Relaxed structures: Mo2Re2S3Te5

In Mo2Re2S3Te5, every Mo atom was replaced by Sn or W. Each began in the structure of Mo2Re2S3Te5, and the atoms and the lattice relaxed within its symmetry.

Sn2Re2S3Te5 (P3m1), unstable to distortion according to a learned potential, relaxed in r2SCAN+rVV10:
{"group": "P3m1", "cell": {"a": 3.39, "c": 30.141}, "sites": [["Re", "1b", "1/3", "2/3", 0.6042], ["Re", "1c", "2/3", "1/3", 0.3898], ["S", "1b", "1/3", "2/3", 0.3423], ["S", "1b", "1/3", "2/3", 0.4363], ["S", "1c", "2/3", "1/3", 0.0615], ["Sn", "1b", "1/3", "2/3", 0.1148], ["Sn", "1c", "2/3", "1/3", 0.8719], ["Te", "1b", "1/3", "2/3", 0.7809], ["Te", "1b", "1/3", "2/3", 0.9558], ["Te", "1c", "2/3", "1/3", 0.2338], ["Te", "1c", "2/3", "1/3", 0.543], ["Te", "1c", "2/3", "1/3", 0.6656]]}

W2Re2S3Te5 (P3m1), spin-polarized, unstable to distortion according to a learned potential, relaxed in r2SCAN+rVV10 (doubtful):
{"group": "P3m1", "cell": {"a": 3.422, "c": 26.71}, "sites": [["Re", "1b", "1/3", "2/3", 0.6131], ["Re", "1c", "2/3", "1/3", 0.3719], ["S", "1b", "1/3", "2/3", 0.3199], ["S", "1b", "1/3", "2/3", 0.424], ["S", "1c", "2/3", "1/3", 0.0735], ["Te", "1b", "1/3", "2/3", 0.813], ["Te", "1b", "1/3", "2/3", 0.9513], ["Te", "1c", "2/3", "1/3", 0.1977], ["Te", "1c", "2/3", "1/3", 0.5452], ["Te", "1c", "2/3", "1/3", 0.6809], ["W", "1b", "1/3", "2/3", 0.1277], ["W", "1c", "2/3", "1/3", 0.882]]}
